Relaxed structures: TiNiSi4

Hydrostatic pressure was applied to TiNiSi4. The atoms and the lattice relaxed at each pressure.

TiNiSi4 (P2/c), unstable to distortion according to a learned potential, relaxed in SCAN (VASP):
{"group": "P2/c", "cell": {"a": 5.726, "b": 4.573, "c": 6.027, "beta": 90.25}, "sites": [["Ni", "2f", 0.5, 0.4248, 0.75], ["Si", "4g", 0.1553, 0.3722, 0.3943], ["Si", "4g", 0.343, 0.1473, 0.0569], ["Ti", "2e", 0, 0.1218, 0.75]]}

TiNiSi4 (P2/c), at 2.5 GPa, relaxed in PBEsol (VASP):
{"group": "P2/c", "cell": {"a": 5.688, "b": 4.521, "c": 5.99, "beta": 91.78}, "sites": [["Ni", "2f", 0.5, 0.4076, 0.75], ["Si", "4g", 0.1574, 0.3729, 0.3995], ["Si", "4g", 0.3402, 0.1437, 0.0634], ["Ti", "2e", 0, 0.1217, 0.75]]}

TiNiSi4 (P2/c), at 5 GPa, relaxed in PBEsol (VASP):
{"group": "P2/c", "cell": {"a": 5.642, "b": 4.493, "c": 5.967, "beta": 92.52}, "sites": [["Ni", "2f", 0.5, 0.3991, 0.75], ["Si", "4g", 0.1589, 0.3732, 0.4019], ["Si", "4g", 0.3404, 0.1431, 0.0664], ["Ti", "2e", 0, 0.1222, 0.75]]}

TiNiSi4 (P2/c), at 10 GPa, relaxed in PBEsol (VASP):
{"group": "P2/c", "cell": {"a": 5.557, "b": 4.446, "c": 5.931, "beta": 93.8}, "sites": [["Ni", "2f", 0.5, 0.3832, 0.75], ["Si", "4g", 0.1613, 0.3734, 0.4059], ["Si", "4g", 0.341, 0.1432, 0.0713], ["Ti", "2e", 0, 0.1232, 0.75]]}

TiNiSi4 (P2/c), at 10 GPa, relaxed in SCAN (VASP):
{"group": "P2/c", "cell": {"a": 5.55, "b": 4.455, "c": 5.924, "beta": 93.36}, "sites": [["Ni", "2f", 0.5, 0.3868, 0.75], ["Si", "4g", 0.1623, 0.3744, 0.4042], ["Si", "4g", 0.3431, 0.1441, 0.0693], ["Ti", "2e", 0, 0.122, 0.75]]}
